Trigonal Li2MgSiGe2 from first principles

This crystal was modelled from Li2MgSnGe2 (R3m; itself made from LiAlGe by substitution) by replacing Sn by Si.

Method
Structure relaxed by PBE in the program VASP. Relaxed separately: the machine-learned potential PET-OMat-S.

Computing times, on virtual CPUs of a shared server
Method | k-points | One run
PBE (VASP) | 10×10×10 | 2.7 min on 2 CPUs
PET-OMat-S | n/a | under 1 s on 1 CPU
One run is the wall time to compute the 6-atom cell from scratch, at fixed geometry with those k-points, plus any analysis of its bands, orbitals and charges, which differs between methods.

The density of states is a broadened average over interpolated bands, and can be 20% or more from the value at the Fermi level itself.

Properties
Formation energy (eV/atom): PBE gives −0.143, PET-OMat-S gives −0.147
Volume per atom (Å³): PBE gives 19.02, PET-OMat-S gives 19.16
Bulk modulus (GPa): PET-OMat-S gives 45
Density of states at E_F (states/eV per atom): PBE gives 0.21

It has no band gap in PBE.

Stability
At 0 K, PET-OMat-S finds no imaginary vibration in a supercell of 24 atoms.

Structure
Trigonal, R3m (No. 160, hexagonal axes), with a = 4.313 Å, c = 21.256 Å
Li 3a (0, 0, 0.7456), 3a (0, 0, 0.2518)
Mg 3a (0, 0, 0.9959)
Ge 3a (0, 0, 0.1281), 3a (0, 0, 0.6211)
Si 3a (0, 0, 0.5075)